Relaxed structures: CuInO2

In CuInO2 at 12 GPa, every In atom was replaced by Al, Sc or Tl. Each began in the structure of CuInO2, and the atoms and the lattice relaxed at 12 GPa within its symmetry.

CuInO2 (P4/mmm), at 12 GPa, relaxed in PBE (VASP):
{"group": "P4/mmm", "cell": {"a": 3.91, "c": 2.952}, "sites": [["Cu", "1c", 0.5, 0.5, 0], ["In", "1b", 0, 0, 0.5], ["O", "2f", 0, 0.5, 0]]}

CuAlO2 (P4/mmm), at 12 GPa, relaxed in PBE (VASP):
{"group": "P4/mmm", "cell": {"a": 3.579, "c": 3.097}, "sites": [["Al", "1b", 0, 0, 0.5], ["Cu", "1c", 0.5, 0.5, 0], ["O", "2e", 0, 0.5, 0.5]]}

CuScO2 (P4/mmm), at 12 GPa, relaxed in PBE (VASP):
{"group": "P4/mmm", "cell": {"a": 3.807, "c": 2.771}, "sites": [["Cu", "1c", 0.5, 0.5, 0], ["O", "2f", 0, 0.5, 0], ["Sc", "1b", 0, 0, 0.5]]}

CuTlO2 (P4/mmm), at 12 GPa, relaxed in PBE (VASP):
{"group": "P4/mmm", "cell": {"a": 3.913, "c": 3.179}, "sites": [["Cu", "1c", 0.5, 0.5, 0], ["O", "2f", 0, 0.5, 0], ["Tl", "1b", 0, 0, 0.5]]}
